Relaxed structures from a DFT study of B on O's site in ZnInGaO4 (R3m)

They can include metastable forms and reference structures, such as a clean host or a free molecule. Learned potentials proposed many of the starting structures, and made any amorphous part.

A periodic cell (BGa9In9O35Zn9, charge +1), relaxed in r2SCAN:
63
Lattice="-4.966 -8.6013 0 4.966 -8.6013 0 -1.6553 -4.7785 8.5883" pbc="T T T"
O 0.048 -15.438 0.021
Zn 1.627 -8.627 0.019
Zn 0.022 -5.814 0.044
Zn 3.302 -5.77 0.015
Zn 1.665 -3.171 0.013
Zn 3.243 -11.553 0.091
Zn -0.038 -11.408 0.066
Zn -1.7 -8.552 0.082
O -1.611 -12.482 0.566
O 1.577 -12.437 0.593
O 3.242 -9.616 0.609
O -0.053 -9.495 0.592
O 1.675 -6.731 0.592
O -1.681 -6.636 0.625
O -0.044 -3.894 0.555
O -3.73 -8.807 0.673
B 0.555 -16.234 0.981
O -3.289 -11.448 2.315
O -1.566 -14.358 2.434
O -1.809 -8.676 2.442
O 3.305 -11.533 2.506
O -0.031 -11.425 2.519
Ga 0.005 -3.844 2.538
Ga -1.642 -12.43 2.555
Ga 1.628 -12.357 2.578
Ga 3.546 -9.616 2.632
Ga -0.041 -9.515 2.582
O 1.72 -8.668 2.568
Ga 1.728 -6.759 2.559
Ga -1.672 -6.734 2.569
O 0.043 -5.783 2.577
Ga 0.062 -15.316 2.732
O 1.687 -14.242 2.693
Ga -3.647 -9.579 2.711
O -3.231 -15.286 4.51
O -4.908 -12.374 4.467
O -1.689 -12.44 4.499
O 1.624 -12.315 4.516
O -0.043 -9.491 4.527
O -1.628 -6.777 4.481
O -1.612 -18.123 4.587
O -0.051 -15.36 4.572
O -3.338 -9.515 4.602
In 1.638 -14.308 5.355
In 0.051 -5.734 5.417
In -3.304 -11.47 5.605
In -0.013 -11.437 5.579
In 3.312 -11.429 5.588
In 1.662 -8.589 5.569
In -0.006 -17.186 5.736
In -1.668 -14.311 5.684
In -1.664 -8.586 5.65
O -1.635 -4.829 6.374
O 0.036 -13.377 6.622
O -4.936 -10.515 6.637
O 1.624 -10.475 6.64
O -1.68 -16.216 6.7
O -3.362 -13.381 6.695
O -1.658 -10.521 6.667
O -0.005 -7.564 6.707
O -3.282 -7.54 6.692
Zn -1.991 -5.402 8.06
Zn -4.861 -10.413 8.546

A periodic cell (BGa9In9O35Zn9, charge +3), relaxed in r2SCAN:
63
Lattice="-4.966 -8.6013 0 4.966 -8.6013 0 -1.6553 -4.7785 8.5883" pbc="T T T"
Zn -1.759 -8.55 0.023
Zn 1.259 -8.385 0.033
Zn -3.319 -5.864 0.001
Zn 0.027 -5.699 0.011
Zn -1.708 -14.264 0.059
Zn -0.095 -11.463 0.058
Zn -3.348 -11.331 0.057
Zn -1.69 -3.3 0.126
O -3.606 -9.273 0.469
B -4.75 -8.507 0.513
O 0.195 -15.717 0.592
O 1.525 -12.569 0.559
O -1.754 -12.375 0.598
O -0.124 -9.55 0.554
O -1.622 -6.64 0.583
O 1.652 -6.631 0.588
O 0.074 -3.826 0.595
O 3.944 -9.152 0.758
O 3.274 -11.395 2.294
O -1.534 -14.366 2.366
O -1.721 -8.626 2.433
O 1.679 -8.636 2.366
Ga 1.598 -12.361 2.489
O -0.04 -11.43 2.465
O -3.318 -11.302 2.519
Ga -1.584 -6.708 2.505
Ga 0.026 -15.458 2.627
Ga -1.678 -12.391 2.555
Ga -0.04 -9.543 2.569
Ga 3.354 -9.512 2.631
Ga 1.711 -6.68 2.564
O 0.049 -5.695 2.555
Ga 0.027 -3.763 2.562
O 1.65 -14.331 2.654
Ga -3.43 -9.397 2.775
O 1.654 -12.249 4.407
O -1.573 -6.781 4.438
O -1.595 -18.111 4.511
O -0.04 -15.353 4.547
O -3.251 -15.296 4.482
O -1.638 -12.452 4.503
O -4.995 -12.36 4.485
O 0.021 -9.5 4.504
O -3.324 -9.445 4.675
In 1.699 -14.273 4.95
In 0.012 -5.712 5.521
In -1.663 -14.327 5.633
In -3.306 -11.449 5.573
In 0.015 -11.418 5.567
In 3.307 -11.446 5.62
In 1.659 -8.571 5.617
In -1.609 -8.561 5.674
In -0.008 -17.173 5.766
O -1.799 -4.844 6.457
O -3.332 -13.353 6.639
O -1.634 -10.511 6.64
O -1.672 -16.217 6.691
O 0.117 -13.403 6.695
O -4.978 -10.528 6.669
O 1.682 -10.498 6.692
O 0.017 -7.563 6.678
O -3.3 -7.509 6.814
Zn 1.763 -14.257 7.542

A periodic cell (BGa25In25O99Zn25, charge +3), relaxed in r2SCAN:
175
Lattice="-8.2766 -4.7785 8.5883 0 9.557 8.5883 -8.2766 4.7785 -8.5883" pbc="T T T"
B -8.082 4.866 -8.139
Ga -9.863 3.844 -5.986
Ga -8.215 6.475 -5.877
Ga -6.782 3.972 -5.837
O -9.86 3.85 -4.097
O -6.667 3.842 -3.962
O -8.269 6.611 -3.989
In -13.251 1.895 -3.062
In -9.934 1.897 -2.994
In -6.629 1.9 -2.965
In -3.319 1.935 -3.02
In -11.589 4.764 -2.993
In -4.952 4.787 -2.961
In -9.934 7.624 -2.983
In -6.599 7.634 -2.975
In -8.252 10.48 -3.026
In -8.277 4.766 -2.805
O -11.593 2.852 -1.982
O -8.297 2.819 -1.902
O -4.953 2.837 -1.933
O -9.971 5.727 -1.908
O -6.586 5.747 -1.89
O -8.285 8.606 -1.948
Zn -13.276 0.047 -0.02
Zn -3.76 0.218 0.001
Zn -14.861 2.796 -0.008
Zn -1.597 2.771 0.021
Zn -11.573 2.864 -0.004
Zn -5.004 2.92 0.032
Zn -13.271 5.675 -0.006
Zn -8.233 8.523 0.017
Zn -9.953 10.928 -0.002
Zn -6.666 11.557 0.012
Zn -8.287 2.847 0.075
Zn -9.947 5.727 0.07
Zn -6.603 5.736 0.075
O -13.214 1.912 0.572
O -9.949 1.887 0.572
O -6.602 1.879 0.565
O -3.307 1.96 0.571
O -11.604 4.759 0.569
O -8.271 4.775 0.562
O -4.938 4.79 0.582
O -9.933 7.668 0.561
O -6.584 7.652 0.581
O -8.217 10.467 0.565
O -3.269 -0.074 2.35
O -9.962 11.514 2.35
O -1.528 2.746 2.446
O -6.653 11.629 2.436
Ga -8.305 -0.964 2.532
Ga -4.989 -0.99 2.54
Ga -11.652 -0.945 2.53
O -13.344 -0.033 2.474
O -9.976 -0.026 2.517
O -6.636 -0.024 2.516
Ga -13.256 1.892 2.539
Ga -9.942 1.893 2.535
Ga -6.612 1.893 2.539
Ga -3.265 1.877 2.543
O -14.958 2.79 2.466
O -11.602 2.848 2.544
O -8.271 2.85 2.485
O -4.933 2.837 2.516
Ga -14.906 4.71 2.525
Ga -1.62 4.704 2.525
Ga -11.597 4.765 2.533
Ga -8.274 4.773 2.535
Ga -4.947 4.763 2.54
O -13.272 5.696 2.513
O -9.936 5.735 2.486
O -6.607 5.734 2.507
O -3.266 5.705 2.498
Ga -13.256 7.611 2.529
Ga -3.347 7.615 2.452
Ga -9.934 7.651 2.535
Ga -6.615 7.657 2.538
O -11.607 8.587 2.495
O -8.276 8.63 2.524
O -4.962 8.644 2.506
Ga -11.62 10.497 2.539
Ga -8.27 10.552 2.541
Ga -5.01 10.569 2.523
O -3.357 7.605 4.439
O -8.287 -0.974 4.483
O -4.937 -0.956 4.47
O -11.629 -0.948 4.492
O -13.267 1.885 4.488
O -9.922 1.892 4.475
O -6.616 1.894 4.477
O -3.268 1.869 4.465
O -14.903 4.725 4.484
O -11.591 4.782 4.474
O -8.278 4.768 4.467
O -4.954 4.763 4.477
O -1.648 4.755 4.493
O -13.255 7.635 4.475
O -9.941 7.647 4.471
O -6.618 7.646 4.476
O -11.562 10.52 4.467
O -4.975 10.518 4.497
O -8.276 10.557 4.466
In -8.288 -2.879 5.539
In -9.931 -0.013 5.549
In -4.968 2.845 5.535
In -11.583 2.861 5.519
In -8.274 2.852 5.543
In -13.244 5.727 5.544
In -9.937 5.73 5.54
In -6.63 5.718 5.534
In -14.907 8.583 5.542
In -8.288 8.596 5.526
In -4.977 8.588 5.542
In -6.627 -0.018 5.552
In -3.32 5.714 5.551
In -11.596 8.591 5.551
O -9.914 -1.958 6.647
O -6.635 -1.953 6.612
O -8.275 0.934 6.61
O -4.971 0.943 6.609
O -11.562 0.957 6.626
O -13.223 3.829 6.619
O -9.931 3.815 6.574
O -6.614 3.812 6.596
O -3.311 3.817 6.616
O -14.921 6.709 6.635
O -11.598 6.688 6.607
O -8.276 6.687 6.592
O -4.953 6.689 6.591
O -13.271 9.549 6.604
O -9.936 9.54 6.609
O -6.618 9.536 6.618
O -1.661 6.756 6.697
O -3.24 9.494 6.696
Zn -1.598 8.611 7.474
Zn -9.943 3.809 8.509
Zn -5.033 6.645 8.544
Zn -8.299 6.677 8.55
Zn -11.543 0.923 8.588
Zn -8.279 0.891 8.57
Zn -3.381 3.706 8.585
Zn -6.639 3.797 8.554
Zn -13.242 3.867 8.579
Zn -11.637 6.709 8.567
Zn -9.991 9.543 8.582
Zn -6.75 9.54 8.581
O -15.2 8.903 8.989
O -8.157 -3.305 9.079
O -9.916 -0.103 9.146
O -6.637 -0.09 9.132
O -8.317 2.833 9.102
O -5.016 2.803 9.143
O -11.577 2.865 9.128
O -9.972 5.707 9.102
O -6.659 5.705 9.124
O -3.408 5.661 9.135
O -13.315 5.786 9.14
O -5.076 8.543 9.143
O -11.669 8.619 9.135
O -8.347 8.576 9.15
O -1.027 8.941 9.275
O -8.269 0.892 11.042
Ga -8.231 2.795 11.012
Ga -9.964 5.798 11.012
O -11.632 6.713 11.043
O -6.625 3.805 11.061
Ga -6.644 5.71 11.094
O -8.284 6.68 11.07
O -4.99 6.664 11.105
O -9.918 3.825 11.193
O -8.191 2.729 12.969
O -10.005 5.87 12.971
O -6.652 5.707 13.059
In -9.877 3.85 13.461
O -8.465 4.663 14.986

A periodic cell (BGa9In9O35Zn9, charge +3), relaxed in r2SCAN:
63
Lattice="-4.966 -8.6013 0 4.966 -8.6013 0 -1.6553 -4.7785 8.5883" pbc="T T T"
Zn 0.015 -5.738 0.025
Zn -0.098 -11.405 0.071
Zn -3.314 -5.873 0.144
Zn -1.527 -2.778 0.144
O 1.674 -12.424 0.323
O 1.677 -6.698 0.533
O -0.078 -15.383 0.571
O -1.723 -12.424 0.568
O -3.267 -9.575 0.565
O -0.027 -9.488 0.569
O 3.36 -9.428 0.568
O -1.605 -6.791 0.604
O 0.118 -3.808 0.605
B -2.863 -9.807 1.874
Ga -0.062 -15.157 2.445
O 1.637 -14.295 2.373
O 0.037 -11.482 2.382
O 3.275 -11.457 2.373
Ga 3.177 -9.555 2.443
O -1.685 -14.256 2.537
Ga 1.659 -12.416 2.489
Ga -1.656 -12.348 2.526
O -3.18 -11.044 2.48
Ga -0.058 -9.583 2.527
O -1.951 -8.913 2.481
O 1.581 -8.605 2.54
Ga -1.693 -6.744 2.5
Ga 1.642 -6.676 2.475
O -0.021 -5.716 2.524
Ga 0.033 -3.755 2.501
Ga 0.228 -17.33 3.67
O -1.476 -18.114 4.412
O 0.057 -15.458 4.407
O -3.269 -15.308 4.415
O -1.672 -12.364 4.44
O 1.674 -12.427 4.429
O -4.895 -12.328 4.377
O -0.054 -9.562 4.441
O -1.696 -6.788 4.377
O -3.571 -9.398 4.892
In -1.647 -14.35 5.449
In 0.018 -5.736 5.367
In 1.679 -14.343 5.502
In 0.003 -11.463 5.54
In 3.335 -11.471 5.504
In 1.679 -8.591 5.451
In -3.305 -11.45 5.584
In -1.661 -8.602 5.585
In 0.08 -17.24 6.544
O -3.32 -13.404 6.502
O -0.004 -13.423 6.53
O 1.693 -10.477 6.531
O 0.024 -7.612 6.503
O -1.591 -4.806 6.5
O -1.651 -10.507 6.641
O -1.702 -16.211 6.65
O -5.019 -10.712 6.774
O -3.157 -7.486 6.774
Zn -3.238 -13.356 8.396
Zn 0.019 -7.712 8.397
Zn -1.641 -4.774 8.427
Zn -0.02 -13.363 8.505
Zn 1.633 -10.494 8.506

A periodic cell (BGa25In25O99Zn25, charge +3), relaxed in r2SCAN:
175
Lattice="-8.2766 -4.7785 8.5883 0 9.557 8.5883 -8.2766 4.7785 -8.5883" pbc="T T T"
Ga -10.061 3.787 -6.136
Ga -8.31 6.823 -6.135
Ga -8.15 4.703 -4.814
O -9.805 3.882 -4.11
O -8.265 6.549 -4.115
O -6.922 3.996 -3.656
In -13.255 1.922 -3.071
In -8.291 10.519 -3.071
In -9.936 1.906 -3.035
In -3.328 1.922 -3.041
In -11.585 4.788 -3.025
In -9.939 7.64 -3.026
In -6.619 7.652 -3.036
In -6.646 1.923 -2.941
In -4.988 4.794 -2.942
O -11.58 2.878 -1.984
O -8.282 8.589 -1.985
O -4.983 2.877 -1.94
In -8.195 4.731 -1.933
O -9.992 5.77 -1.875
O -8.357 2.653 -1.769
O -6.477 5.911 -1.77
Zn -3.352 0.015 -0.027
Zn -11.627 2.851 -0.006
Zn -4.954 2.86 0.04
Zn -1.689 2.897 -0.027
Zn -8.282 8.644 -0.007
Zn -10.052 5.805 0.147
Zn -8.313 2.691 0.216
Zn -6.487 5.854 0.216
O -8.265 4.772 0.337
O -13.294 1.843 0.608
O -10.044 1.845 0.613
O -6.571 1.864 0.601
O -3.288 1.899 0.583
O -11.655 4.74 0.578
O -4.9 4.759 0.601
O -9.932 7.725 0.578
O -6.62 7.776 0.613
O -8.243 10.592 0.608
O -8.304 2.883 2.412
O -9.918 5.727 2.394
O -6.649 5.75 2.411
Ga -8.308 -0.96 2.541
Ga -5.013 -0.968 2.535
O -13.53 -0.323 2.508
O -6.652 -0.015 2.537
O -3.358 -0.007 2.532
Ga -13.33 1.871 2.528
Ga -3.312 1.913 2.542
O -11.667 2.83 2.548
O -14.928 2.907 2.513
O -4.958 2.863 2.549
O -1.674 2.914 2.531
Ga -14.904 4.819 2.526
Ga -11.615 4.753 2.537
Ga -1.669 4.828 2.535
O -13.249 5.742 2.53
O -3.314 5.769 2.537
Ga -13.248 7.649 2.519
Ga -9.923 7.684 2.537
Ga -3.323 7.676 2.541
O -11.597 8.604 2.53
O -8.284 8.689 2.548
Ga -11.624 10.499 2.526
Ga -8.286 10.609 2.529
O -9.981 11.476 2.513
O -6.483 11.88 2.508
Ga -11.626 -0.994 2.57
O -9.983 -0.029 2.564
Ga -9.998 1.886 2.563
Ga -6.612 1.898 2.559
Ga -8.281 4.781 2.556
Ga -4.95 4.778 2.559
Ga -6.632 7.715 2.563
O -4.966 8.66 2.564
Ga -4.952 10.566 2.57
O -13.298 1.813 4.438
O -8.219 10.611 4.438
O -8.292 -0.956 4.494
O -11.67 -0.918 4.494
O -4.959 -0.945 4.489
O -9.926 1.932 4.479
O -6.649 1.927 4.481
O -3.282 1.895 4.494
O -14.907 4.761 4.479
O -11.558 4.783 4.464
O -8.279 4.78 4.475
O -4.993 4.795 4.481
O -1.661 4.768 4.489
O -13.245 7.647 4.468
O -9.921 7.619 4.464
O -6.636 7.631 4.479
O -3.318 7.66 4.494
O -11.576 10.53 4.479
O -5.04 10.566 4.494
In -8.286 -2.862 5.547
In -9.942 0.007 5.543
In -11.59 2.869 5.533
In -4.973 2.872 5.547
In -13.235 5.74 5.511
In -14.908 8.607 5.485
In -11.588 8.593 5.511
In -8.279 8.603 5.533
In -4.977 8.607 5.543
In -1.664 8.607 5.548
In -6.632 0.002 5.554
In -8.283 2.874 5.593
In -9.93 5.733 5.591
In -6.63 5.737 5.593
In -3.318 5.743 5.553
O -9.951 -1.906 6.609
O -6.62 -1.922 6.619
O -11.58 0.981 6.615
O -8.286 0.952 6.613
O -4.973 0.962 6.605
O -13.23 3.839 6.585
O -9.945 3.825 6.622
O -6.621 3.823 6.622
O -3.319 3.827 6.605
O -14.903 6.699 6.57
O -11.606 6.701 6.612
O -8.284 6.701 6.622
O -4.967 6.7 6.613
O -1.645 6.695 6.619
O -9.939 9.538 6.586
O -6.639 9.538 6.615
O -13.253 9.557 6.57
O -3.325 9.572 6.608
Zn -14.895 6.61 8.472
Zn -13.172 9.595 8.472
Zn -6.629 -1.883 8.564
Zn -11.561 0.986 8.588
Zn -8.286 0.977 8.574
Zn -5.001 0.971 8.569
Zn -9.946 3.833 8.592
Zn -6.633 3.83 8.587
Zn -3.341 3.847 8.569
Zn -13.227 3.868 8.563
Zn -11.589 6.692 8.572
Zn -8.292 6.698 8.592
Zn -4.988 6.688 8.574
Zn -1.682 6.684 8.563
Zn -9.963 9.521 8.564
Zn -6.634 9.52 8.589
O -6.64 0.001 9.147
O -8.288 2.877 9.146
O -4.97 2.87 9.147
O -9.955 5.748 9.148
O -6.635 5.74 9.146
O -3.32 5.751 9.147
O -8.285 -2.917 9.153
O -9.924 0.006 9.155
O -11.615 2.891 9.159
O -13.275 5.779 9.192
O -14.87 8.586 9.209
O -11.643 8.608 9.192
O -8.311 8.614 9.159
O -4.966 8.593 9.156
O -1.617 8.634 9.151
B -14.435 8.334 10.507
O -8.281 0.974 11.116
Ga -8.285 2.881 11.11
O -9.938 3.832 11.099
O -6.626 3.826 11.112
Ga -9.925 5.73 11.121
Ga -6.637 5.735 11.11
O -11.57 6.681 11.139
O -8.287 6.691 11.099
O -4.983 6.685 11.116
O -8.297 2.875 13.061
O -9.943 5.741 13.083
O -6.638 5.748 13.061
O -8.258 4.768 15.199
Zn -8.289 4.786 17.115

A periodic cell (BGa9In9O35Zn9, charge +3), relaxed in r2SCAN:
63
Lattice="-4.966 -8.6013 0 4.966 -8.6013 0 -1.6553 -4.7785 8.5883" pbc="T T T"
Zn -3.294 -5.924 0.137
Zn -1.481 -2.779 0.14
Zn -0.185 -11.357 0.161
O 1.674 -12.431 0.385
O -3.317 -9.548 0.42
O -0.06 -15.374 0.485
O 3.356 -9.453 0.485
O 1.682 -6.699 0.501
O -1.737 -12.479 0.568
O 0.013 -9.452 0.566
O -1.592 -6.73 0.577
O 0.071 -3.848 0.577
Ga -3.383 -9.507 2.319
Ga -0.016 -15.377 2.382
O 1.609 -14.338 2.446
O 0.008 -11.468 2.375
O 3.294 -11.416 2.441
Ga 3.383 -9.489 2.382
Ga -1.669 -12.432 2.521
Ga 1.651 -12.416 2.488
Ga 0.004 -9.533 2.519
Ga -1.635 -6.716 2.516
Ga 1.691 -6.704 2.482
O 0.032 -5.746 2.526
Ga 0.038 -3.816 2.516
O -1.596 -14.363 2.589
O -3.291 -11.381 2.592
O -1.714 -8.651 2.588
O 1.714 -8.63 2.592
B 0.049 -17.223 4.288
O -1.179 -17.919 4.377
O 0.035 -15.813 4.377
O -4.975 -12.385 4.439
O 1.657 -12.418 4.42
O -1.687 -6.693 4.44
O -3.284 -15.299 4.458
O -1.64 -12.413 4.453
O 0 -9.567 4.452
O -3.719 -9.312 4.463
In -1.687 -14.34 5.492
In 1.674 -14.35 5.48
In -3.333 -11.461 5.483
In 0.003 -11.463 5.504
In 3.337 -11.466 5.481
In -1.667 -8.575 5.486
In 1.648 -8.561 5.488
In 0.006 -5.732 5.486
O 0.003 -13.469 6.484
O -3.317 -13.361 6.539
O -1.726 -10.465 6.518
O 1.739 -10.459 6.484
O -0.013 -7.639 6.54
O -1.657 -4.77 6.482
O -1.775 -16.172 6.712
O -4.975 -10.649 6.709
O -3.192 -7.559 6.712
In 0.001 -17.197 6.795
Zn -1.624 -4.792 8.38
Zn -3.289 -13.362 8.478
Zn -0.002 -13.364 8.482
Zn -1.644 -10.514 8.539
Zn 1.646 -10.509 8.483
Zn 0.001 -7.665 8.479

A periodic cell (BGa25In25O99Zn25, charge +3), relaxed in r2SCAN:
175
Lattice="-8.2766 -4.7785 8.5883 0 9.557 8.5883 -8.2766 4.7785 -8.5883" pbc="T T T"
Ga -9.815 3.867 -6.188
Ga -6.754 3.898 -6.241
Ga -8.257 6.568 -6.187
B -8.243 4.758 -4.203
O -9.463 4.061 -4.138
O -8.25 6.163 -4.14
O -7.043 4.066 -4.041
In -13.223 1.916 -3.06
In -3.321 1.917 -3.064
In -8.272 10.494 -3.059
In -9.896 1.874 -2.984
In -6.65 1.885 -3
In -11.588 4.815 -2.994
In -4.958 4.816 -3
In -9.964 7.628 -2.994
In -6.571 7.633 -2.984
O -11.478 2.925 -2.004
O -5.058 2.92 -2.005
O -8.272 8.477 -2.004
O -8.275 2.709 -1.785
O -10.034 5.793 -1.81
O -6.485 5.811 -1.786
In -8.253 4.764 -1.712
Zn -11.609 2.845 0.01
Zn -4.923 2.842 0.002
Zn -8.268 8.63 0.01
Zn -10.102 5.832 0.237
Zn -8.267 2.649 0.255
Zn -6.428 5.834 0.254
O -8.269 4.774 0.428
O -13.26 1.886 0.58
O -10.007 1.86 0.618
O -6.526 1.863 0.62
O -3.273 1.889 0.595
O -11.659 4.73 0.614
O -4.876 4.72 0.62
O -9.926 7.732 0.614
O -6.614 7.735 0.617
O -8.263 10.539 0.579
O -8.269 2.869 2.441
O -9.913 5.723 2.442
O -6.62 5.726 2.441
Ga -8.271 -0.956 2.548
Ga -14.91 4.748 2.55
Ga -13.236 7.641 2.544
Ga -3.308 7.641 2.548
Ga -11.566 10.538 2.549
Ga -11.631 -0.96 2.553
Ga -4.917 -0.963 2.559
O -13.344 -0.044 2.602
O -9.954 -0.027 2.558
O -6.588 -0.026 2.56
O -3.209 -0.044 2.613
Ga -13.285 1.874 2.555
Ga -9.974 1.883 2.586
Ga -6.567 1.883 2.588
Ga -3.252 1.877 2.564
O -14.954 2.812 2.573
O -11.634 2.831 2.577
O -4.905 2.832 2.592
O -1.567 2.802 2.613
Ga -11.62 4.745 2.583
Ga -4.915 4.746 2.588
Ga -1.625 4.74 2.559
Ga -8.265 4.772 2.608
O -13.263 5.717 2.558
O -3.272 5.718 2.559
Ga -9.92 7.691 2.583
Ga -6.618 7.695 2.586
O -11.583 8.627 2.558
O -4.955 8.633 2.558
O -8.269 8.659 2.577
Ga -8.265 10.568 2.554
Ga -4.984 10.552 2.552
O -9.912 11.545 2.57
O -6.633 11.577 2.602
O -11.639 -0.933 4.506
O -8.271 -0.943 4.496
O -4.909 -0.937 4.513
O -13.266 1.897 4.528
O -9.911 1.926 4.509
O -6.634 1.922 4.512
O -3.276 1.891 4.534
O -14.903 4.711 4.504
O -1.644 4.72 4.513
O -11.555 4.78 4.506
O -8.269 4.774 4.517
O -4.982 4.784 4.511
O -13.226 7.636 4.487
O -9.917 7.616 4.506
O -6.623 7.619 4.509
O -3.319 7.635 4.496
O -8.276 10.54 4.528
O -5.012 10.546 4.506
O -11.531 10.551 4.503
In -8.275 -2.861 5.505
In -14.887 8.595 5.498
In -1.66 8.597 5.505
In -9.928 -0.001 5.563
In -6.62 -0.001 5.571
In -11.566 2.872 5.592
In -8.271 2.862 5.63
In -4.978 2.874 5.587
In -13.234 5.73 5.553
In -9.926 5.73 5.629
In -6.615 5.731 5.629
In -3.309 5.733 5.572
In -11.579 8.596 5.553
In -8.27 8.58 5.591
In -4.963 8.598 5.563
O -9.947 -1.924 6.595
O -6.599 -1.927 6.598
O -8.276 0.937 6.646
O -11.567 0.958 6.642
O -4.973 0.96 6.641
O -13.219 3.837 6.643
O -3.318 3.827 6.641
O -14.907 6.674 6.581
O -11.6 6.697 6.637
O -4.949 6.698 6.646
O -1.631 6.678 6.598
O -9.932 9.529 6.643
O -6.614 9.538 6.642
O -13.233 9.572 6.581
O -3.308 9.576 6.595
O -9.926 3.82 6.66
O -6.616 3.819 6.662
O -8.271 6.686 6.66
Zn -9.935 -1.921 8.543
Zn -14.901 6.676 8.527
Zn -13.232 9.566 8.528
Zn -3.304 9.564 8.542
Zn -6.607 -1.918 8.551
Zn -11.528 0.947 8.611
Zn -8.277 0.933 8.612
Zn -5.011 0.954 8.608
Zn -9.933 3.821 8.632
Zn -6.62 3.822 8.63
Zn -13.208 3.866 8.614
Zn -3.332 3.862 8.608
Zn -11.606 6.7 8.602
Zn -8.276 6.692 8.632
Zn -4.946 6.701 8.611
Zn -1.642 6.68 8.551
Zn -9.952 9.505 8.614
Zn -6.584 9.51 8.611
O -14.933 8.621 9.039
O -8.275 -2.931 9.087
O -1.6 8.632 9.086
O -9.912 -0.06 9.189
O -6.629 -0.048 9.179
O -8.274 2.845 9.162
O -11.599 2.85 9.176
O -4.948 2.856 9.178
O -9.951 5.745 9.159
O -6.601 5.744 9.162
O -13.277 5.77 9.184
O -3.273 5.765 9.178
O -11.636 8.613 9.184
O -8.268 8.62 9.176
O -4.905 8.614 9.189
O -8.269 0.937 11.127
Ga -8.274 2.858 11.117
O -9.931 3.821 11.105
O -6.615 3.819 11.11
Ga -9.938 5.738 11.116
Ga -6.612 5.736 11.117
O -11.6 6.697 11.131
O -8.274 6.69 11.105
O -4.946 6.693 11.127
O -8.277 2.843 13.055
O -9.948 5.743 13.054
O -6.6 5.746 13.054
O -8.273 4.776 15.099
Zn -8.275 4.778 16.998
